Relaxed structures: TaTe4

In TaTe4, one Ta atom in 6 was replaced by Sc, Ag or Cd. All runs used one cell of 30 atoms, in which the atoms and the lattice relaxed.

TaTe4 (C2/c), relaxed in PBEsol (our DFT code):
{"group": "C2/c", "cell": {"a": 9.204, "b": 9.221, "c": 6.776, "beta": 90.06}, "sites": [["Ta", "4e", 0, 0.0001, 0.25], ["Te", "8f", 0.0904, 0.2339, 0.5003], ["Te", "8f", 0.2337, 0.0902, 0.0001]]}

Sc substituting for Ta in TaTe4 (C2/c), 1 in 6, relaxed in PBEsol (our DFT code):
{"group": "C2", "cell": {"a": 16.488, "b": 9.22, "c": 11.451, "beta": 92.69}, "sites": [["Sc", "2b", 0, 0.2479, 0.5], ["Ta", "2a", 0, 0.7493, 0], ["Ta", "4c", 0.1569, 0.7506, 0.8407], ["Ta", "4c", 0.1813, 0.2509, 0.3177], ["Te", "4c", 0.0006, 0.8414, 0.239], ["Te", "4c", 0.014, 0.157, 0.2555], ["Te", "4c", 0.0486, 0.5128, 0.8575], ["Te", "4c", 0.06, 0.4788, 0.3499], ["Te", "4c", 0.1107, 0.9877, 0.9797], ["Te", "4c", 0.1205, 0.0202, 0.4708], ["Te", "4c", 0.1602, 0.6596, 0.0766], ["Te", "4c", 0.1656, 0.6588, 0.5976], ["Te", "4c", 0.1658, 0.3426, 0.5632], ["Te", "4c", 0.1793, 0.3406, 0.0852], ["Te", "4c", 0.2125, 0.9863, 0.6938], ["Te", "4c", 0.2277, 0.0141, 0.1839]]}

Ag substituting for Ta in TaTe4 (C2/c), 1 in 6, relaxed in PBEsol (our DFT code):
{"group": "C2", "cell": {"a": 16.398, "b": 9.18, "c": 11.843, "beta": 94.63}, "sites": [["Ag", "2b", 0, 0.3279, 0.5], ["Ta", "2a", 0, 0.7431, 0], ["Ta", "4c", 0.1537, 0.7463, 0.8426], ["Ta", "4c", 0.1882, 0.2506, 0.3071], ["Te", "4c", 0.0075, 0.8356, 0.2318], ["Te", "4c", 0.0194, 0.1536, 0.2586], ["Te", "4c", 0.0469, 0.5057, 0.8644], ["Te", "4c", 0.0689, 0.4789, 0.3323], ["Te", "4c", 0.1104, 0.9827, 0.9789], ["Te", "4c", 0.1175, 0.0377, 0.463], ["Te", "4c", 0.1586, 0.6564, 0.6046], ["Te", "4c", 0.164, 0.6536, 0.0727], ["Te", "4c", 0.1673, 0.3342, 0.5457], ["Te", "4c", 0.1804, 0.3358, 0.081], ["Te", "4c", 0.2036, 0.985, 0.6981], ["Te", "4c", 0.2314, 0.0082, 0.1826]]}

Cd substituting for Ta in TaTe4 (C2/c), 1 in 6, relaxed in PBEsol (our DFT code):
{"group": "C2", "cell": {"a": 16.546, "b": 9.198, "c": 11.675, "beta": 94.22}, "sites": [["Cd", "2b", 0, 0.2436, 0.5], ["Ta", "2a", 0, 0.7458, 0], ["Ta", "4c", 0.1538, 0.7503, 0.842], ["Ta", "4c", 0.1868, 0.2545, 0.3091], ["Te", "4c", 0.0061, 0.8359, 0.2345], ["Te", "4c", 0.0198, 0.152, 0.25], ["Te", "4c", 0.047, 0.5095, 0.8608], ["Te", "4c", 0.0638, 0.4727, 0.343], ["Te", "4c", 0.1091, 0.9865, 0.9788], ["Te", "4c", 0.127, 0.028, 0.4623], ["Te", "4c", 0.1609, 0.6631, 0.6009], ["Te", "4c", 0.1621, 0.6594, 0.0744], ["Te", "4c", 0.1704, 0.3476, 0.5517], ["Te", "4c", 0.182, 0.3419, 0.0807], ["Te", "4c", 0.2068, 0.99, 0.6973], ["Te", "4c", 0.2312, 0.0139, 0.182]]}

Cd substituting for Ta in TaTe4 (C2/c), 1 in 6, relaxed in SCAN+rVV10 (VASP):
{"group": "C2", "cell": {"a": 16.755, "b": 9.242, "c": 11.724, "beta": 94.29}, "sites": [["Cd", "2b", 0, 0.2449, 0.5], ["Ta", "2a", 0, 0.7449, 0], ["Ta", "4c", 0.1535, 0.7503, 0.8417], ["Ta", "4c", 0.1876, 0.2547, 0.3093], ["Te", "4c", 0.0043, 0.8372, 0.233], ["Te", "4c", 0.0215, 0.1531, 0.252], ["Te", "4c", 0.0471, 0.5115, 0.8604], ["Te", "4c", 0.064, 0.471, 0.3422], ["Te", "4c", 0.1092, 0.9827, 0.9792], ["Te", "4c", 0.1257, 0.0304, 0.4639], ["Te", "4c", 0.1608, 0.659, 0.0725], ["Te", "4c", 0.1624, 0.662, 0.6014], ["Te", "4c", 0.1679, 0.3467, 0.5512], ["Te", "4c", 0.1833, 0.3417, 0.0825], ["Te", "4c", 0.2072, 0.9877, 0.6967], ["Te", "4c", 0.2313, 0.017, 0.1823]]}

Cd substituting for Ta in TaTe4 (C2/c), 1 in 6, relaxed in r2SCAN (our DFT code):
{"group": "C2", "cell": {"a": 16.937, "b": 9.372, "c": 11.904, "beta": 94.2}, "sites": [["Cd", "2b", 0, 0.2591, 0.5], ["Ta", "2a", 0, 0.7436, 0], ["Ta", "4c", 0.1538, 0.7488, 0.8424], ["Ta", "4c", 0.1869, 0.2546, 0.3097], ["Te", "4c", 0.0034, 0.8379, 0.2307], ["Te", "4c", 0.0218, 0.1494, 0.255], ["Te", "4c", 0.047, 0.5122, 0.86], ["Te", "4c", 0.0637, 0.4703, 0.3389], ["Te", "4c", 0.1103, 0.9788, 0.9799], ["Te", "4c", 0.1234, 0.0361, 0.4644], ["Te", "4c", 0.1605, 0.6556, 0.0711], ["Te", "4c", 0.1638, 0.6606, 0.6025], ["Te", "4c", 0.1674, 0.3503, 0.5504], ["Te", "4c", 0.1828, 0.3411, 0.0843], ["Te", "4c", 0.2068, 0.9843, 0.6949], ["Te", "4c", 0.2299, 0.0186, 0.1819]]}

Cd substituting for Ta in TaTe4 (C2/c), 1 in 6, relaxed in HSE06 (our DFT code):
{"group": "C2", "cell": {"a": 16.785, "b": 9.284, "c": 11.787, "beta": 94.22}, "sites": [["Cd", "2b", 0, 0.246, 0.5], ["Ta", "2a", 0, 0.7452, 0], ["Ta", "4c", 0.1534, 0.75, 0.8425], ["Ta", "4c", 0.1855, 0.2545, 0.3107], ["Te", "4c", 0.0044, 0.8391, 0.2321], ["Te", "4c", 0.0205, 0.1483, 0.2516], ["Te", "4c", 0.0467, 0.5119, 0.8598], ["Te", "4c", 0.0618, 0.471, 0.3396], ["Te", "4c", 0.1104, 0.982, 0.9803], ["Te", "4c", 0.1262, 0.0308, 0.4662], ["Te", "4c", 0.1611, 0.6565, 0.0724], ["Te", "4c", 0.1641, 0.6607, 0.6018], ["Te", "4c", 0.1676, 0.3513, 0.5512], ["Te", "4c", 0.1823, 0.3435, 0.0842], ["Te", "4c", 0.2081, 0.9863, 0.6943], ["Te", "4c", 0.2293, 0.0185, 0.1813]]}
